Relaxed structures: Cs2PtBr6

In Cs2PtBr6, one Pt atom in 4 was replaced by V or In. All runs used one cell of 36 atoms, in which the atoms and the lattice relaxed.

V substituting for Pt in Cs2PtBr6 (Fm-3m), 1 in 4, spin-polarized, relaxed in r2SCAN (VASP):
{"group": "Pm-3m", "cell": {"a": 10.79}, "sites": [["Br", "6e", 0, 0, 0.2312], ["Br", "6f", 0.2312, 0.5, 0.5], ["Br", "12h", 0, 0.2688, 0.5], ["Cs", "8g", 0.2499, 0.2499, 0.2499], ["Pt", "3c", 0, 0.5, 0.5], ["V", "1a", 0, 0, 0]]}

V substituting for Pt in Cs2PtBr6 (Fm-3m), 1 in 4, spin-polarized, relaxed in PBEsol (VASP):
{"group": "Pm-3m", "cell": {"a": 10.598}, "sites": [["Br", "6e", 0, 0, 0.2333], ["Br", "6f", 0.2336, 0.5, 0.5], ["Br", "12h", 0, 0.2664, 0.5], ["Cs", "8g", 0.2498, 0.2498, 0.2498], ["Pt", "3c", 0, 0.5, 0.5], ["V", "1a", 0, 0, 0]]}

In substituting for Pt in Cs2PtBr6 (Fm-3m), 1 in 4, spin-polarized, relaxed in r2SCAN (VASP):
{"group": "Pm-3m", "cell": {"a": 10.812}, "sites": [["Br", "6e", 0, 0, 0.2496], ["Br", "6f", 0.2309, 0.5, 0.5], ["Br", "12h", 0, 0.2696, 0.5], ["Cs", "8g", 0.2493, 0.2493, 0.2493], ["In", "1a", 0, 0, 0], ["Pt", "3c", 0, 0.5, 0.5]]}

In substituting for Pt in Cs2PtBr6 (Fm-3m), 1 in 4, spin-polarized, relaxed in PBEsol (VASP):
{"group": "Pm-3m", "cell": {"a": 10.617}, "sites": [["Br", "6e", 0, 0, 0.253], ["Br", "6f", 0.2333, 0.5, 0.5], ["Br", "12h", 0, 0.2671, 0.5], ["Cs", "8g", 0.2494, 0.2494, 0.2494], ["In", "1a", 0, 0, 0], ["Pt", "3c", 0, 0.5, 0.5]]}
